Relaxed structures: Mn2PtNi5

The amount of Cu in Mn2PtNi5 was varied, by putting it in place of one Ni atom (next to 4 Mn and 8 Ni) in cells of 32, 16 and 8 atoms. In each cell the atoms and the lattice relaxed.

Mn2PtNi5 (P4/mmm), spin-polarized, relaxed in r2SCAN (VASP):
{"group": "P4/mmm", "cell": {"a": 3.635, "c": 7.201}, "sites": [["Mn", "1a", 0, 0, 0], ["Mn", "1b", 0, 0, 0.5], ["Ni", "1d", 0.5, 0.5, 0.5], ["Ni", "4i", 0, 0.5, 0.2602], ["Pt", "1c", 0.5, 0.5, 0]]}

Cu substituting for Ni (next to 4 Mn and 8 Ni) in Mn2PtNi5 (P4/mmm), 5% Cu, spin-polarized, relaxed in r2SCAN (VASP):
{"group": "I4/mmm", "cell": {"a": 7.297, "c": 14.344}, "sites": [["Cu", "2b", 0, 0, 0.5], ["Mn", "8f", 0.25, 0.25, 0.25], ["Mn", "8h", 0.2474, 0.2474, 0], ["Ni", "2a", 0, 0, 0], ["Ni", "4c", 0, 0.5, 0], ["Ni", "16n", 0, 0.2496, 0.1203], ["Ni", "16n", 0, 0.2508, 0.3803], ["Pt", "4d", 0, 0.5, 0.25], ["Pt", "4e", 0, 0, 0.251]]}

Cu substituting for Ni (next to 4 Mn and 8 Ni) in Mn2PtNi5 (P4/mmm), 5% Cu, spin-polarized, relaxed in PBEsol (VASP):
{"group": "I4/mmm", "cell": {"a": 7.203, "c": 14.186}, "sites": [["Cu", "2b", 0, 0, 0.5], ["Mn", "8f", 0.25, 0.25, 0.25], ["Mn", "8h", 0.2477, 0.2477, 0], ["Ni", "2a", 0, 0, 0], ["Ni", "4c", 0, 0.5, 0], ["Ni", "16n", 0, 0.2497, 0.1203], ["Ni", "16n", 0, 0.251, 0.3801], ["Pt", "4d", 0, 0.5, 0.25], ["Pt", "4e", 0, 0, 0.2507]]}

Cu substituting for Ni (next to 4 Mn and 8 Ni) in Mn2PtNi5 (P4/mmm), 10% Cu, spin-polarized, relaxed in r2SCAN (VASP):
{"group": "I4/mmm", "cell": {"a": 5.182, "c": 14.267}, "sites": [["Cu", "2b", 0, 0, 0.5], ["Mn", "4c", 0, 0.5, 0], ["Mn", "4d", 0, 0.5, 0.25], ["Ni", "2a", 0, 0, 0], ["Ni", "16m", 0.2494, 0.2494, 0.1201], ["Pt", "4e", 0, 0, 0.2504]]}

Cu substituting for Ni (next to 4 Mn and 8 Ni) in Mn2PtNi5 (P4/mmm), 10% Cu, spin-polarized, relaxed in PBEsol (VASP):
{"group": "I4/mmm", "cell": {"a": 5.103, "c": 14.159}, "sites": [["Cu", "2b", 0, 0, 0.5], ["Mn", "4c", 0, 0.5, 0], ["Mn", "4d", 0, 0.5, 0.25], ["Ni", "2a", 0, 0, 0], ["Ni", "16m", 0.2489, 0.2489, 0.1203], ["Pt", "4e", 0, 0, 0.2507]]}

Cu substituting for Ni (next to 4 Mn and 8 Ni) in Mn2PtNi5 (P4/mmm), 20% Cu, spin-polarized, relaxed in r2SCAN (VASP):
8
Lattice="3.678 0 0 0 0 -3.678 0 7.1089 0" pbc="T T T"
Pt 1.839 0 -1.839
Ni 0 1.837 -1.839
Cu 1.839 3.554 -1.839
Ni 0 5.272 -1.839
Mn 0 0 0
Ni 1.839 1.837 0
Mn 0 3.554 0
Ni 1.839 5.272 0

Cu substituting for Ni (next to 4 Mn and 8 Ni) in Mn2PtNi5 (P4/mmm), 20% Cu, spin-polarized, relaxed in PBEsol (VASP):
8
Lattice="3.632 0 0 0 0 -3.632 0 7.0348 0" pbc="T T T"
Pt 1.816 0 -1.816
Ni 0 1.821 -1.816
Cu 1.816 3.517 -1.816
Ni 0 5.214 -1.816
Mn 0 0 0
Ni 1.816 1.821 0
Mn 0 3.517 0
Ni 1.816 5.214 0
